Relaxed structures: TiIrSi

One point defect at a time was put into TiIrSi: Si vacancy (next to 6 Ir and 3 Ti); Ti vacancy; Ti-on-Ir antisite. The perfect cell has 27 atoms. Its lattice was held, and the atoms relaxed.

A neutral Si vacancy (next to 6 Ir and 3 Ti) in TiIrSi (P31m), 27-atom cell, relaxed in r2SCAN:
{"group": "R3m", "cell": {"a": 10.868, "c": 11.421}, "sites": [["Ir", "9b", 0.0827, 0.1654, 0.5022], ["Ir", "9b", 0.0832, 0.1664, 0.1656], ["Ir", "9b", 0.0849, 0.1698, 0.8375], ["Si", "3a", 0, 0, 0.0008], ["Si", "3a", 0, 0, 0.6728], ["Si", "18c", 0.0007, 0.3307, 0.165], ["Ti", "9b", 0.1885, 0.3771, 0.3359], ["Ti", "9b", 0.1887, 0.3774, 0.6612], ["Ti", "9b", 0.21, 0.42, 0.9988]]}

A neutral Si vacancy (next to 6 Ir and 3 Ti) in TiIrSi (P31m), 27-atom cell, relaxed in PBEsol:
{"group": "R3m", "cell": {"a": 10.845, "c": 11.332}, "sites": [["Ir", "9b", 0.0824, 0.1648, 0.4977], ["Ir", "9b", 0.0827, 0.1654, 0.1702], ["Ir", "9b", 0.0844, 0.1688, 0.837], ["Si", "3a", 0, 0, 0.0029], ["Si", "3a", 0, 0, 0.6696], ["Si", "18c", 0.0002, 0.3308, 0.1652], ["Ti", "9b", 0.1892, 0.3783, 0.6613], ["Ti", "9b", 0.1899, 0.3799, 0.3357], ["Ti", "9b", 0.2067, 0.4133, 0.9992]]}

A neutral Ti vacancy in TiIrSi (P31m), 27-atom cell, relaxed in r2SCAN:
26
Lattice="3.1374 5.4342 3.8069 -3.1374 5.4342 -3.8069 -6.2749 0 3.8069" pbc="T T T"
Ir -4.676 5.434 -2.093
Ir -2.363 4.047 -1.826
Ir -2.363 6.821 -1.826
Ti -1.319 2.262 0.007
Ti -4.459 3.059 0.017
Si -9.051 5.434 0.014
Si -3.242 5.434 -0.002
Ti -0.474 5.434 0.015
Ti -4.459 7.809 0.017
Ti -1.319 8.606 0.007
Si -6.303 3.701 1.824
Si -6.303 7.168 1.824
Si -0.001 3.633 1.914
Ir -2.346 4.051 1.871
Ir -2.346 6.818 1.871
Si -0.001 7.236 1.914
Si -3.139 1.742 1.98
Ir -4.713 5.434 1.974
Ir 1.563 5.434 1.98
Si -3.139 9.126 1.98
Ti -4.543 3.066 3.785
Si -3.176 5.434 3.791
Ti -0.491 5.434 3.826
Ti -4.543 7.802 3.785
Ir -2.378 4.041 5.663
Ir -2.378 6.828 5.663

A neutral Ti vacancy in TiIrSi (P31m), 27-atom cell, relaxed in PBEsol:
26
Lattice="3.1305 5.4223 3.7774 -3.1305 5.4223 -3.7774 -6.2611 0 3.7774" pbc="T T T"
Ir -4.663 5.422 -2.216
Ir -2.363 4.045 -1.777
Ir -2.363 6.8 -1.777
Ti -1.283 2.271 0.013
Ti -4.464 3.071 -0.013
Si -8.89 5.422 0.023
Si -3.301 5.422 -0.017
Ti -0.477 5.422 0.022
Ti -4.464 7.773 -0.013
Ti -1.283 8.573 0.013
Si -6.292 3.699 1.783
Ir -2.341 4.052 1.847
Ir -2.341 6.792 1.847
Si -6.292 7.145 1.783
Si -3.139 1.742 1.944
Si 0.013 3.63 1.896
Si 0.013 7.215 1.896
Si -3.139 9.103 1.944
Ir -4.698 5.422 1.987
Ir 1.574 5.422 2.181
Ti -4.52 3.085 3.742
Ti -4.52 7.759 3.742
Si -3.225 5.422 3.813
Ti -0.569 5.422 3.777
Ir -2.38 4.028 5.613
Ir -2.38 6.816 5.613

A neutral Ti-on-Ir antisite in TiIrSi (P31m), 27-atom cell, relaxed in r2SCAN:
27
Lattice="3.1374 5.4342 3.8069 -3.1374 5.4342 -3.8069 -6.2749 0 3.8069" pbc="T T T"
Ti -4.635 5.434 -2.089
Ir -2.343 4.062 -1.89
Ir -2.343 6.806 -1.89
Si -9.143 5.434 -0.058
Ti -6.62 5.434 -0.102
Ti -1.359 2.318 0.004
Ti -4.516 3.184 -0.044
Si -3.069 5.434 0.024
Ti -0.397 5.434 0.033
Ti -4.516 7.684 -0.044
Ti -1.359 8.55 0.004
Si -3.168 1.837 1.867
Si -0.017 3.614 1.928
Si -6.281 3.654 1.905
Ir -2.355 4.075 1.924
Ir -4.708 5.434 1.912
Ir -2.355 6.793 1.924
Si -6.281 7.214 1.905
Si -0.017 7.255 1.928
Si -3.168 9.031 1.867
Ir 1.528 5.434 2.222
Ti -4.492 3.09 3.835
Ti -0.577 5.434 3.846
Ti -4.492 7.779 3.835
Si -3.262 5.434 3.857
Ir -2.383 4.029 5.634
Ir -2.383 6.84 5.634

A neutral Ti-on-Ir antisite in TiIrSi (P31m), 27-atom cell, relaxed in PBEsol:
27
Lattice="3.1305 5.4223 3.7774 -3.1305 5.4223 -3.7774 -6.2611 0 3.7774" pbc="T T T"
Ti -4.631 5.422 -2.084
Ir -2.338 4.057 -1.873
Ir -2.338 6.787 -1.873
Si -9.118 5.422 -0.05
Ti -6.61 5.422 -0.105
Ti -1.344 2.305 0.007
Ti -4.498 3.185 -0.047
Si -3.069 5.422 0.017
Ti -0.411 5.422 0.037
Ti -4.498 7.66 -0.047
Ti -1.344 8.539 0.007
Si -3.163 1.834 1.852
Si -6.265 3.648 1.891
Si -0.014 3.608 1.915
Ir -2.351 4.071 1.913
Ir -4.692 5.422 1.889
Ir -2.351 6.773 1.913
Si -6.265 7.196 1.891
Si -0.014 7.237 1.915
Si -3.163 9.01 1.852
Ir 1.53 5.422 2.207
Ti -4.479 3.088 3.807
Si -3.269 5.422 3.829
Ti -0.585 5.422 3.818
Ti -4.479 7.756 3.807
Ir -2.382 4.025 5.588
Ir -2.382 6.82 5.588
